Trigonal Cs2MnNiF6 from first principles

The starting structure is Materials Project mp-1226311.

VASP relaxed the atoms and the lattice in PBE+U, with PBE PAW potentials (F, Mn_pv, Ni_pv, Cs_sv), a 520 eV cutoff, Gaussian smearing of 0.05 eV, U = 3.9 eV on Mn d, U = 6.2 eV on Ni d and 4×4×4 k-points along the computed cell's own vectors. r2SCAN was run once at that geometry, with no U, from the same starting spins. The spins are collinear and spin–orbit coupling is left out, so no moment has an orbital part. An atom's moment is the part within a sphere round it, so the atoms' moments needn't add up to the cell's. In a test, such moments on V to Ni lay typically 0.2 to 0.4 μB from measured ordered moments. In a test, a search of spin orders like the one below ended with antiparallel spins for three in four known antiferromagnets, and with parallel ones for seven in eight ferromagnets.

Computing times, on virtual CPUs of a shared server
Method | k-points | Work | Runs | Total CPU time
PBE+U (VASP) | 4×4×4 | 1 cell of 20 atoms, relaxed | 6 | 4 h
r2SCAN (VASP) | 4×4×4 | 1 cell of 20 atoms, fixed geometry | 1 | 2.4 h
A total includes any relaxation, mostly from another method's geometry, and further runs for band edges, spin states, other properties or references, whose cells and meshes can differ.

The PBE+U formation energy is against the pure elements, each relaxed by the same method but with no U on Mn or Ni. It includes the fitted corrections of Wang et al. (2021) that the Materials Project uses: −0.462 eV for each F, −1.668 eV for each Mn and −2.541 eV for each Ni. In a test on known compounds, such values lay typically 0.05 eV per atom from measured enthalpies, and over 0.18 in one case of ten. It doesn't show whether the crystal is stable against other compounds.

The crystal is trigonal (R3m). Its 20-atom cell in fractional coordinates:
a, b, c = 6.286, 6.286, 10.768 Å; α, β, γ = 106.97°, 90°, 120°
F 0.8289 0.2275 0.6261
F 0.3986 0.2275 0.6261
F 0.3986 0.7971 0.6261
F 0.1736 0.7693 0.3651
F 0.5957 0.7693 0.3651
F 0.5957 0.1915 0.3651
F 0.6985 0.91 0.1215
F 0.2115 0.91 0.1215
F 0.2115 0.423 0.1215
F 0.2892 0.0864 0.8836
F 0.7972 0.0864 0.8836
F 0.7972 0.5944 0.8836
Mn 0.002 0.0039 0.0058
Mn 0.593 0.186 0.779
Ni 0.4992 0.9984 0.4975
Ni 0.4087 0.8174 0.2261
Cs 0.8694 0.7388 0.6082
Cs 0.1297 0.2594 0.3892
Cs 0.716 0.432 0.148
Cs 0.2858 0.5717 0.8575

Spin moments in μB, in the same order of atoms:
PBE+U: 0.04 0.04 0.04 0.05 0.05 0.05 0.00 0.00 0.00 0.00 0.00 0.00 −4.67 4.66 1.82 1.83 0.00 0.00 0.00 0.00
r2SCAN: 0.07 0.07 0.07 0.08 0.08 0.08 0.01 0.01 0.01 0.01 0.01 0.01 −4.60 4.60 1.74 1.74 0.00 0.00 0.00 0.00

Net spin moment of the 20-atom cell: PBE+U gives 4.00 μB, r2SCAN gives 4.00 μB
Formation energy: PBE+U gives −2.827 eV/atom
Volume: PBE+U gives 17.34 Å³ per atom

In PBE+U the state given has antiparallel spins that don't cancel, and a gap at the computed k-points. Its spins started with sizes of 5 μB on Mn and 3 μB on Ni. The crystal was first relaxed from a start with parallel spins, and two other patterns of signs were then tried at that geometry. The lower lay 11 meV per atom of Mn or Ni below the first state, so it was relaxed in its turn and is the one given. The first had parallel spins, with a net moment of 14.00 μB for this cell. An order that wasn't tried may lie lower. The relaxation kept the symmetry of the atoms and their starting spins. Any distortions of under 0.02 Å were then averaged out.